Crystal record: Ru4Co2Ni (C2/m)

Ru4Co2Ni was modelled from Fe4Co2Ni (C2/m; itself made from Fe by substitution) by replacing Fe by Ru.

Method
The geometry is from PBEsol (GPAW, 650 eV cutoff) under symmetry constraints. Single-point runs followed with r2SCAN (VASP). Values from the machine-learned potential PET-OMat-S follow a separate relaxation.

Computing times, on virtual CPUs of a shared Intel Xeon server
Method | k-points | One run
PBEsol (GPAW) | 14×14×6 | 21 min on 8 CPUs
r2SCAN (VASP) | 14×14×6 | not given
PET-OMat-S | n/a | under 1 s on 1 CPU
PBEsol+DMFT (w2dynamics) | 14×14×6 | not given
One run is the wall time to compute the 7-atom cell from scratch, at fixed geometry with those k-points, plus any analysis of its bands, orbitals and charges, which differs between methods. DMFT's k-points and times are for primitive cells, which can have fewer atoms, and one run covers its bands and all the iterations of its loop.

The cell's proportions changed by 41% as it relaxed. The density of states is a broadened average over interpolated bands, and can be 20% or more from the value at the Fermi level itself. The spins were started parallel, and another order may lie lower.

Properties
Property | PBEsol | PET-OMat-S | r2SCAN
Formation energy (eV/atom) | 0.150 | 0.163 | n/a
Spin moment per atom (μB) | 0.13 | n/a | 0.48
Volume per atom (Å³) | 12.09 | 12.54 | n/a
Bulk modulus (GPa) | n/a | 222 | n/a
Density of states at E_F (states/eV per atom) | 1.31 | n/a | 1.20

It has no band gap in PBEsol, and the states at the Fermi level are mainly Ru d and Co d. With 19×19×8 k-points in place of 14×14×6, PBEsol gives a spin moment per atom of 0.16 μB. Dynamical mean-field theory (PBEsol+DMFT in w2dynamics; U = 7.3 eV and J = 0.88 eV on Co d; U = 8.5 eV and J = 0.93 eV on Ni d; U = 4.7 eV and J = 0.62 eV on Ru d) describes the paramagnet at 600 K. Such results depend on U and J. The paramagnet is a Fermi liquid. It has a mass enhancement of 1.5 and no large unscreened d moment.

Stability
At 0 K, PET-OMat-S finds no imaginary vibration in a supercell of 56 atoms. In PBEsol it is unstable against its elements.

Structure
The crystal is monoclinic, C2/m (No. 12), with a = 11.076 Å, b = 2.593 Å, c = 6.353 Å, β = 111.9°. Its sites are Ru 4i (0.1375, 0, 0.437), 4i (0.7140, 0, 0.145); Co 4i (0.4276, 0, 0.280); Ni 2a (0, 0, 0).